Relaxed structures: Sc2Al3SiGe

Biaxial strain was applied to Sc2Al3SiGe in the (001) plane. Positive strain is tensile. Indices refer to the conventional cell of the ordered crystal (P-1). The atoms and the rest of the lattice relaxed, so that the only stress is the imposed one.

Sc2Al3SiGe (P-1), relaxed in r2SCAN:
{"group": "P-1", "cell": {"a": 5.222, "b": 7.53, "c": 7.531, "alpha": 117.15, "beta": 108.34, "gamma": 94.35}, "sites": [["Al", "1a", 0, 0, 0], ["Al", "1g", 0, 0.5, 0.5], ["Al", "2i", 0.3925, 0.9118, 0.781], ["Al", "2i", 0.3925, 0.4156, 0.2841], ["Ge", "2i", 0.2012, 0.2352, 0.8659], ["Sc", "2i", 0.2271, 0.6498, 0.9661], ["Sc", "2i", 0.231, 0.1479, 0.4651], ["Si", "2i", 0.2007, 0.7314, 0.3694]]}

Sc2Al3SiGe (P-1), relaxed in PBEsol:
{"group": "P-1", "cell": {"a": 5.197, "b": 7.486, "c": 7.487, "alpha": 117.01, "beta": 108.08, "gamma": 94.67}, "sites": [["Al", "1a", 0, 0, 0], ["Al", "1g", 0, 0.5, 0.5], ["Al", "2i", 0.3949, 0.9134, 0.7806], ["Al", "2i", 0.395, 0.4173, 0.2836], ["Ge", "2i", 0.2046, 0.237, 0.8656], ["Sc", "2i", 0.2245, 0.6493, 0.9656], ["Sc", "2i", 0.2285, 0.1471, 0.4644], ["Si", "2i", 0.2034, 0.7335, 0.3687]]}

Sc2Al3SiGe (P-1), +1.5% biaxial strain in the (001) plane, relaxed in r2SCAN:
{"group": "P-1", "cell": {"a": 5.3, "b": 7.55, "c": 7.619, "alpha": 107.54, "beta": 107.62, "gamma": 108.66}, "sites": [["Al", "1e", 0.5, 0.5, 0], ["Al", "1g", 0, 0.5, 0.5], ["Al", "2i", 0.0233, 0.6316, 0.9148], ["Al", "2i", 0.4808, 0.3694, 0.5891], ["Ge", "2i", 0.0332, 0.869, 0.733], ["Sc", "2i", 0.084, 0.8172, 0.3509], ["Sc", "2i", 0.4224, 0.1835, 0.1511], ["Si", "2i", 0.4704, 0.1384, 0.771]]}

Sc2Al3SiGe (P-1), +1.5% biaxial strain in the (001) plane, relaxed in PBEsol:
{"group": "P-1", "cell": {"a": 5.275, "b": 7.508, "c": 7.584, "alpha": 107.82, "beta": 107.55, "gamma": 108.4}, "sites": [["Al", "1e", 0.5, 0.5, 0], ["Al", "1g", 0, 0.5, 0.5], ["Al", "2i", 0.0227, 0.6338, 0.9168], ["Al", "2i", 0.4816, 0.3675, 0.5874], ["Ge", "2i", 0.0318, 0.871, 0.7348], ["Sc", "2i", 0.0829, 0.8177, 0.352], ["Sc", "2i", 0.4241, 0.1833, 0.1504], ["Si", "2i", 0.4708, 0.1358, 0.769]]}

Sc2Al3SiGe (P-1), +3% biaxial strain in the (001) plane, relaxed in r2SCAN:
{"group": "P-1", "cell": {"a": 5.379, "b": 7.571, "c": 7.605, "alpha": 106.33, "beta": 107.81, "gamma": 109.0}, "sites": [["Al", "1e", 0.5, 0.5, 0], ["Al", "1g", 0, 0.5, 0.5], ["Al", "2i", 0.0235, 0.6317, 0.9139], ["Al", "2i", 0.4811, 0.3696, 0.5901], ["Ge", "2i", 0.0323, 0.8688, 0.7304], ["Sc", "2i", 0.085, 0.8171, 0.3494], ["Sc", "2i", 0.422, 0.1834, 0.1526], ["Si", "2i", 0.472, 0.139, 0.774]]}

Sc2Al3SiGe (P-1), +3% biaxial strain in the (001) plane, relaxed in PBEsol:
{"group": "P-1", "cell": {"a": 5.353, "b": 7.532, "c": 7.567, "alpha": 106.62, "beta": 107.77, "gamma": 108.71}, "sites": [["Al", "1e", 0.5, 0.5, 0], ["Al", "1g", 0, 0.5, 0.5], ["Al", "2i", 0.0229, 0.6339, 0.9161], ["Al", "2i", 0.4818, 0.3677, 0.5882], ["Ge", "2i", 0.0312, 0.8706, 0.7322], ["Sc", "2i", 0.0848, 0.8182, 0.351], ["Sc", "2i", 0.423, 0.1828, 0.1515], ["Si", "2i", 0.4721, 0.1364, 0.7719]]}

Sc2Al3SiGe (P-1), +4.5% biaxial strain in the (001) plane, relaxed in r2SCAN:
{"group": "P-1", "cell": {"a": 5.457, "b": 7.589, "c": 7.596, "alpha": 105.12, "beta": 109.33, "gamma": 108.01}, "sites": [["Al", "1c", 0, 0.5, 0], ["Al", "1d", 0.5, 0, 0], ["Al", "2i", 0.0184, 0.9086, 0.1301], ["Al", "2i", 0.4766, 0.5872, 0.8683], ["Ge", "2i", 0.4686, 0.7727, 0.6313], ["Sc", "2i", 0.0785, 0.3457, 0.3166], ["Sc", "2i", 0.4137, 0.1523, 0.6831], ["Si", "2i", 0.0261, 0.7225, 0.3604]]}

Sc2Al3SiGe (P-1), +4.5% biaxial strain in the (001) plane, relaxed in PBEsol:
{"group": "P-1", "cell": {"a": 5.431, "b": 7.546, "c": 7.561, "alpha": 105.41, "beta": 109.02, "gamma": 107.99}, "sites": [["Al", "1c", 0, 0.5, 0], ["Al", "1d", 0.5, 0, 0], ["Al", "2i", 0.0177, 0.9108, 0.132], ["Al", "2i", 0.4772, 0.5847, 0.8661], ["Ge", "2i", 0.4696, 0.771, 0.6299], ["Sc", "2i", 0.0784, 0.3474, 0.3178], ["Sc", "2i", 0.4128, 0.15, 0.6813], ["Si", "2i", 0.0263, 0.7245, 0.3627]]}

Sc2Al3SiGe (P-1), +4.5% biaxial strain in the (001) plane, other dimensions held, relaxed in r2SCAN:
{"group": "P-1", "cell": {"a": 5.457, "b": 7.645, "c": 7.751, "alpha": 106.33, "beta": 107.92, "gamma": 108.9}, "sites": [["Al", "1e", 0.5, 0.5, 0], ["Al", "1g", 0, 0.5, 0.5], ["Al", "2i", 0.0237, 0.6315, 0.9135], ["Al", "2i", 0.4818, 0.3704, 0.5914], ["Ge", "2i", 0.0327, 0.869, 0.7299], ["Sc", "2i", 0.0849, 0.8165, 0.3488], ["Sc", "2i", 0.4223, 0.1837, 0.1532], ["Si", "2i", 0.4722, 0.1392, 0.7746]]}

Sc2Al3SiGe (P-1), +4.5% biaxial strain in the (001) plane, other dimensions held, relaxed in PBEsol:
{"group": "P-1", "cell": {"a": 5.431, "b": 7.599, "c": 7.718, "alpha": 106.61, "beta": 107.86, "gamma": 108.63}, "sites": [["Al", "1e", 0.5, 0.5, 0], ["Al", "1g", 0, 0.5, 0.5], ["Al", "2i", 0.0231, 0.6339, 0.9159], ["Al", "2i", 0.4824, 0.3683, 0.5892], ["Ge", "2i", 0.0316, 0.8704, 0.7316], ["Sc", "2i", 0.0854, 0.8182, 0.3508], ["Sc", "2i", 0.4227, 0.1826, 0.1517], ["Si", "2i", 0.4721, 0.1369, 0.7726]]}
